Crystal record: Sc2TiRh3 (P4/mmm)

The starting structure is a calculated one from the Alexandria database (agm003435864).

We optimised the atoms and lattice with plane-wave r2SCAN in VASP, keeping the symmetry. For comparison we relaxed it with PBEsol (Quantum ESPRESSO) and the machine-learned potential MACE-MPA-0.

Computing times, on virtual CPUs of a shared Intel Xeon server
Method | k-points | One run
r2SCAN (VASP) | 12×12×4 | not given
PBEsol (Quantum ESPRESSO) | 12×12×4 | 1.9 min on 8 CPUs
r2SCAN-L (VASP) | 12×12×4 | not given
MACE-MPA-0 | n/a | under 1 s on 1 CPU
One run is the wall time to compute the 6-atom cell from scratch, at fixed geometry with those k-points, plus any analysis of its bands, orbitals and charges, which differs between methods.

The density of states is a broadened average over interpolated bands, and can be 20% or more from the value at the Fermi level itself.

The crystal is tetragonal (P4/mmm). Its primitive cell in fractional coordinates:
a, b, c = 3.139, 3.139, 9.783 Å; α, β, γ = 90°, 90°, 90°
Sc 0 0 0.3313
Sc 0 0 0.6687
Ti 0 0 0
Rh 0.5 0.5 0.5
Rh 0.5 0.5 0.152
Rh 0.5 0.5 0.848

Property | r2SCAN | PBEsol | MACE-MPA-0
Formation energy (eV/atom) | −0.984 | −0.916 | −0.932
Volume per atom (Å³) | 16.06 | 15.61 | 16.21
Bulk modulus (GPa) | n/a | n/a | 144
Density of states at E_F (states/eV per atom) | 0.67 | 0.71 | n/a
Highest phonon at Γ (cm⁻¹) | n/a | 295 | 247

It has no band gap in r2SCAN, and the states at the Fermi level are mainly Rh d and Ti d.

At 0 K, PBEsol finds no imaginary vibration at the zone centre.